Hf3Zr2C5 (I4/mmm)

The starting structure is that of HfC (Fm-3m), with 2/5 of the Hf replaced by Zr in one ordered arrangement.

We optimised the atoms and lattice with plane-wave r2SCAN in our DFT code, keeping the symmetry. For comparison we relaxed it with PBEsol (our DFT code) and the machine-learned potential SevenNet-0.

Computing times, on virtual CPUs of a shared AMD EPYC server
Method | k-points | One run
r2SCAN (our DFT code) | 10×10×10 | 90 s on 1 CPU
r2SCAN (VASP) | 10×10×10 | not given
PBEsol (our DFT code) | 10×10×10 | 62 s on 1 CPU
r2SCAN+SOC (our DFT code) | 10×10×10 | 1.7 min on 2 CPUs
HSE06 (our DFT code) | 10×10×10 | 46 s on 16 CPUs
HISS (our DFT code) | 10×10×10 | 50 s on 16 CPUs
SevenNet-0 | n/a | under 1 s on 1 CPU
One run is the wall time to compute the 10-atom cell from scratch, at fixed geometry with those k-points, plus any analysis of its bands, orbitals and charges, which differs between methods.

The formation energy's elemental references include diamond-cubic C. The density of states is a broadened average over interpolated bands, and can be 20% or more from the value at the Fermi level itself.

Property | r2SCAN | PBEsol | SevenNet-0
Formation energy (eV/atom) | −1.107 | −0.975 | −0.944
Volume per atom (Å³) | 12.72 | 12.42 | 12.82
Bulk modulus (GPa) | n/a | 244 | 250
Density of states at E_F (states/eV per atom) | 0.12 | 0.14 | n/a
Shear modulus (GPa) | n/a | 182 | 152
Debye temperature from elasticity (K) | n/a | 594 | 549
Highest phonon at Γ (cm⁻¹) | n/a | 604 | 620

It has no band gap in r2SCAN. It has none in HSE06 or HISS either.

At 0 K, PBEsol finds no imaginary vibration at the zone centre.

The crystal is tetragonal (I4/mmm). Its primitive cell in JSON:
{"lattice_angstrom": [[0.0, -3.3021, 0.0], [-3.3021, 0.0, 0.0], [1.6511, -1.6511, -11.6691]], "species": ["C", "C", "C", "C", "C", "Zr", "Zr", "Hf", "Hf", "Hf"], "fractional": [[0.7007, 0.2993, 0.5986], [0.1002, 0.8998, 0.7997], [0.5, 0.5, 0.0], [0.8998, 0.1002, 0.2003], [0.2993, 0.7007, 0.4014], [0.6003, 0.3997, 0.7995], [0.3997, 0.6003, 0.2005], [0.7997, 0.2003, 0.4007], [0.2003, 0.7997, 0.5993], [0.0, 0.0, 0.0]]}